ScPd2Cu (I4/mmm)

ScPd2Cu was built from HfPd2Cu (I4/mmm) by replacing Hf by Sc.

The DFT code relaxed the cell in r2SCAN, with the DFT code's soft PAW datasets, plane waves to 500 eV, Gaussian smearing of 0.1 eV. A copy was also relaxed with the hybrid HSE06.

Computing times, on virtual CPUs of a shared AMD EPYC server
Method | k-points | One run
r2SCAN | 13×13×13 | 60 s on 1 CPU
r2SCAN+SOC | 13×13×13 | 1.8 min on 1 CPU
HSE06 | 11×11×11 | 33 s on 8 CPUs
HISS+SOC | 11×11×11 | 2 min on 16 CPUs
One run is the wall time to compute the 4-atom cell from scratch, at fixed geometry with those k-points, plus any analysis of its bands, orbitals and charges, which differs between methods.

The plasma energy is the unscreened one, from the bands' slopes on the Fermi surface, which was sampled on a fine grid of its own, and not on the k-mesh. It is not the plasmon's energy, which is shifted by transitions between bands. Among metals that have been measured, Drude fits to optical data mostly come within 10% of such values for simple and noble metals. They are up to about 40% lower for transition metals and their compounds, and lower still for strongly correlated ones. The mean over directions is a root mean square. The resistivity is only the part that phonons cause in a perfect, ordered crystal, by the Boltzmann equation with harmonic phonons and no thermal expansion. In tests, half of 74 compounds measured 1.1 to 2 times r2SCAN's value, or 1.2 to 2.1 times PBEsol's, in part from their defects. A quarter measured more, carbides often several times as much, and a few about a third less than was computed. The mean over directions is the inverse of the mean conductivity, and is near a polycrystal's value. HSE06 tends to make a metal's bands too wide and its moments too large, so a GGA is often nearer to measurement.

Formation energy (eV/atom): r2SCAN gives −0.703, HSE06 gives −0.838
Volume per atom (Å³): r2SCAN gives 15.16, HSE06 gives 15.35
Resistivity from phonons at 300 K (mean over directions), in μΩ cm: r2SCAN gives 7.4
Drude plasma energy (mean over directions), in eV: r2SCAN gives 5.12

It has no band gap in r2SCAN. It has none in HSE06 or HISS+SOC either.

At 0 K, r2SCAN finds no imaginary vibration in a supercell of 500 atoms.

{"space_group": "I4/mmm (No. 139)", "abc_angstrom": [4.067, 4.067, 7.33], "angles": [90, 90, 90], "sites": [["Cu", "2b", 0, 0, 0.5], ["Pd", "4d", 0, 0.5, 0.25], ["Sc", "2a", 0, 0, 0]]}